Tetragonal Sr2AgCuS2F2 from first principles

The starting structure is a calculated one from the Open Quantum Materials Database.

How was it computed?
HSE06: hybrid DFT (VASP), gave the structure
G0W0@PBE: many-body GW (VASP), at the HSE06 geometry
r2SCAN: meta-GGA DFT (VASP), relaxed for itself

Computing times, on virtual CPUs of a shared AMD EPYC server
Method | k-points | One run
HSE06 (VASP) | 3×3×2 | not given
r2SCAN (VASP) | 6×6×3 | not given
TASK (VASP) | 6×6×3 | not given
rSCAN (GPAW) | 6×6×3 | 6.2 min on 4 CPUs
B1WC (VASP) | 3×3×2 | not given
G0W0@PBE (VASP) | 4×4×2 | not given
evGW0@r2SCAN (VASP) | 3×3×1 | not given
One run is the wall time to compute the 8-atom cell from scratch, at fixed geometry with those k-points, plus any analysis of its bands, orbitals and charges, which differs between methods. Semilocal runs correct the energies, forces and stresses of HSE06 (VASP) for a coarse k-mesh, and a single run's time leaves them out.

A machine-learned potential finds that this structure, once disturbed, distorts and gains at least 23 meV per atom. The G0W0@PBE gap is rough, as its basis and k-mesh aren't fully converged. The formation energy's elemental references include the S8 molecule. Optical values are for the mean permittivity over polarisations, from direct transitions, broadened by 0.1 eV or more, and lack excitons, local fields and phonons. They have a k-mesh of their own (16×16×8), which can leave them a few per cent off. For G0W0@PBE they come from the transitions of r2SCAN, all moved by the difference between the direct gaps, which can jump by a few tenths of an eV where that gap changes its k-point or its bands. For HSE06 they come from its own bands, often on a coarser mesh. The onset of absorption is not the band gap. In tests on known crystals, it was typically 23% too low in PBEsol and 8% too low in r2SCAN, but 9% too high with the hybrid HSE06. The HSE06 k-mesh is coarse, which can put its gap about 0.1 eV off.

Where are the atoms?
The crystal is tetragonal (P-4m2). Its primitive cell in JSON:
{"lattice_angstrom": [[4.0288, 0.0, 0.0], [0.0, 4.0288, 0.0], [0.0, 0.0, 8.9288]], "species": ["F", "F", "S", "S", "Cu", "Sr", "Sr", "Ag"], "fractional": [[0.5, 0.5, 0.5], [0.0, 0.0, 0.5], [0.0, 0.5, 0.8216], [0.5, 0.0, 0.1784], [0.5, 0.5, 0.0], [0.0, 0.5, 0.3386], [0.5, 0.0, 0.6614], [0.0, 0.0, 0.0]]}

What does the calculation predict?
Method | Band gap (eV) | Formation energy (eV/atom) | Volume per atom (Å³) | Onset of strong absorption (10 per μm), in eV
HSE06 | 2.48 | −2.181 | 18.12 | 4.22
G0W0@PBE | 2.18 | n/a | n/a | 3.86
r2SCAN | 1.70 | −2.267 | 17.90 | 3.60

In HSE06 the gap is direct; the valence edge is mainly S p and Cu d. The self-consistent evGW0@r2SCAN in the program VASP gives a band gap of 2.45 eV.

What is known of its stability?
At 0 K, PBEsol in the program GPAW finds it unstable, with imaginary vibration at the zone centre (down to 53i cm⁻¹).